Monoclinic Zn3Sn3Se5Te from first principles

Zn3Sn3Se5Te was built from Pb3Sn3Se5Te (C2/m; itself made from PbSe by substitution) by replacing Pb by Zn.

How was it computed?
We optimised the atoms and lattice with plane-wave r2SCAN in VASP, keeping the symmetry. For comparison we relaxed it with PBEsol (VASP) and the machine-learned potential PET-OMAD-S.

Computing times, on virtual CPUs of a shared Intel Xeon server
Method | k-points | One run
r2SCAN (VASP) | 6×6×4 | not given
r2SCAN (GPAW) | 6×6×4 | 15 min on 8 CPUs
PBEsol (VASP) | 6×6×4 | not given
HSE06 (VASP) | 3×3×2 | not given
HSEsol (VASP) | 3×3×2 | not given
PET-OMAD-S | n/a | under 1 s on 1 CPU
One run is the wall time to compute the 12-atom cell from scratch, at fixed geometry with those k-points, plus any analysis of its bands, orbitals and charges, which differs between methods.

A machine-learned potential finds that this structure, once disturbed, distorts and gains at least 86 meV per atom. The density of states is a broadened average over interpolated bands, and can be 20% or more from the value at the Fermi level itself.

Where are the atoms?
Monoclinic, C2/m (No. 12), with a = 12.974 Å, b = 5.726 Å, c = 8.187 Å, β = 109.1°
Se 4i (0.1708, 0, 0.348), 2d (0, 1/2, 1/2), 4i (0.8299, 0, 0.170)
Sn 4i (0.3274, 0, 0.175), 2c (0, 0, 1/2)
Te 2b (0, 1/2, 0)
Zn 2a (0, 0, 0), 4i (0.3227, 0, 0.655)

What does the calculation predict?
Formation energy (eV/atom): r2SCAN gives −0.355, PBEsol gives −0.326, PET-OMAD-S gives −0.336
Volume per atom (Å³): r2SCAN gives 23.95, PBEsol gives 23.23, PET-OMAD-S gives 23.10
Density of states within 0.4 eV of E_F (states/eV per atom): r2SCAN gives 0.23, PBEsol gives 0.26

It has no band gap in r2SCAN.

What is known of its stability?
At 0 K, PET-OMAD-S finds it unstable, with imaginary vibration at the zone centre (down to 60i cm⁻¹).